Relaxed structures: IrSi

In IrSi, every Si atom was replaced by Sn or Pb. Each began in the structure of IrSi, and the atoms and the lattice relaxed within its symmetry.

IrSi (Pnma), relaxed in HSEsol+SOC (our DFT code):
{"group": "Pnma", "cell": {"a": 5.524, "b": 3.139, "c": 6.31}, "sites": [["Ir", "4c", 0.0017, 0.75, 0.2053], ["Si", "4c", 0.1819, 0.25, 0.4412]]}

IrSn (Cmcm), relaxed in PBEsol (our DFT code):
{"group": "Cmcm", "cell": {"a": 3.993, "b": 6.878, "c": 5.592}, "sites": [["Ir", "4b", 0, 0.5, 0], ["Sn", "4c", 0, 0.1658, 0.75]]}

IrSn (Cmcm), relaxed in OFR2 (VASP):
{"group": "Cmcm", "cell": {"a": 3.989, "b": 6.874, "c": 5.61}, "sites": [["Ir", "4b", 0, 0.5, 0], ["Sn", "4c", 0, 0.1658, 0.75]]}

IrSn (Cmcm), relaxed in HSE06 (our DFT code):
{"group": "Cmcm", "cell": {"a": 3.974, "b": 6.853, "c": 5.643}, "sites": [["Ir", "4b", 0, 0.5, 0], ["Sn", "4c", 0, 0.1656, 0.75]]}

IrPb (Cmcm), relaxed in PBEsol (our DFT code):
{"group": "Cmcm", "cell": {"a": 4.138, "b": 7.142, "c": 5.605}, "sites": [["Ir", "4b", 0, 0.5, 0], ["Pb", "4c", 0, 0.1661, 0.75]]}

IrPb (Cmcm), relaxed in HSEsol+SOC (our DFT code):
{"group": "Cmcm", "cell": {"a": 4.078, "b": 7.049, "c": 5.611}, "sites": [["Ir", "4b", 0, 0.5, 0], ["Pb", "4c", 0, 0.1662, 0.75]]}
